Relaxed structures: Ga3AlP2As2

In Ga3AlP2As2, every Ga atom was replaced by B or In. Each began in the structure of Ga3AlP2As2, and the atoms and the lattice relaxed within its symmetry.

In3AlP2As2 (Cm), relaxed in PBEsol (VASP):
{"group": "Cm", "cell": {"a": 13.786, "b": 4.161, "c": 7.186, "beta": 99.95}, "sites": [["Al", "2a", 0.4967, 0, 0.5066], ["As", "2a", 0.1775, 0.5, 0.5611], ["As", "2a", 0.4427, 0.5, 0.3267], ["In", "2a", 0.0025, 0, 0.9939], ["In", "2a", 0.249, 0.5, 0.248], ["In", "2a", 0.2521, 0, 0.7512], ["P", "2a", 0.1896, 0, 0.0614], ["P", "2a", 0.4399, 0, 0.8012]]}

In3AlP2As2 (Cm), held on the lattice of Ga3AlP2As2, relaxed in PBEsol (VASP):
{"group": "Cm", "cell": {"a": 13.021, "b": 3.93, "c": 6.803, "beta": 100.03}, "sites": [["Al", "2a", 0.0056, 0.5, 0.5068], ["As", "2a", 0.0561, 0, 0.6852], ["As", "2a", 0.3251, 0, 0.4275], ["In", "2a", 0.2464, 0.5, 0.238], ["In", "2a", 0.2506, 0, 0.7378], ["In", "2a", 0.4969, 0.5, 0.0174], ["P", "2a", 0.0598, 0.5, 0.2096], ["P", "2a", 0.3096, 0.5, 0.9278]]}
